Relaxed structures: In2GaP2As

In In2GaP2As, every Ga atom was replaced by B or Al. Each began in the structure of In2GaP2As, and the atoms and the lattice relaxed within its symmetry.

In2GaP2As (Imm2), relaxed in PBEsol+D3 (GPAW):
{"group": "Imm2", "cell": {"a": 4.083, "b": 12.216, "c": 5.786}, "sites": [["As", "2b", 0, 0.5, 0.2722], ["Ga", "2a", 0, 0, 0.0107], ["In", "4d", 0, 0.3318, 0.9944], ["P", "4d", 0, 0.1605, 0.2391]]}

In2BP2As (Imm2), relaxed in r2SCAN (VASP):
{"group": "Imm2", "cell": {"a": 3.863, "b": 11.573, "c": 5.66}, "sites": [["As", "2b", 0, 0.5, 0.682], ["B", "2a", 0, 0, 0.9769], ["In", "4d", 0, 0.3362, 0.0054], ["P", "4d", 0, 0.1428, 0.7901]]}

In2BP2As (Imm2), relaxed in PBEsol+D3 (GPAW):
{"group": "Imm2", "cell": {"a": 3.801, "b": 11.452, "c": 5.604}, "sites": [["As", "2b", 0, 0.5, 0.681], ["B", "2a", 0, 0, 0.9799], ["In", "4d", 0, 0.3362, 0.0039], ["P", "4d", 0, 0.1428, 0.7907]]}

In2AlP2As (Imm2), relaxed in r2SCAN (VASP):
{"group": "Imm2", "cell": {"a": 4.121, "b": 12.309, "c": 5.829}, "sites": [["Al", "2a", 0, 0, 0.9893], ["As", "2b", 0, 0.5, 0.7236], ["In", "4d", 0, 0.3323, 0.0055], ["P", "4d", 0, 0.1592, 0.763]]}

In2AlP2As (Imm2), relaxed in PBEsol+D3 (GPAW):
{"group": "Imm2", "cell": {"a": 4.087, "b": 12.194, "c": 5.771}, "sites": [["Al", "2a", 0, 0, 0.0106], ["As", "2b", 0, 0.5, 0.2745], ["In", "4d", 0, 0.3321, 0.9942], ["P", "4d", 0, 0.16, 0.2382]]}

In2AlP2As (Imm2), held on the lattice of In2GaP2As, relaxed in r2SCAN (VASP):
{"group": "Imm2", "cell": {"a": 4.116, "b": 12.311, "c": 5.838}, "sites": [["Al", "2a", 0, 0, 0.9893], ["As", "2b", 0, 0.5, 0.7238], ["In", "4d", 0, 0.3323, 0.0054], ["P", "4d", 0, 0.1592, 0.7631]]}

In2AlP2As (Imm2), held on the lattice of In2GaP2As, relaxed in PBEsol+D3 (GPAW):
{"group": "Imm2", "cell": {"a": 4.082, "b": 12.216, "c": 5.786}, "sites": [["Al", "2a", 0, 0, 0.0108], ["As", "2b", 0, 0.5, 0.2742], ["In", "4d", 0, 0.332, 0.9945], ["P", "4d", 0, 0.16, 0.238]]}
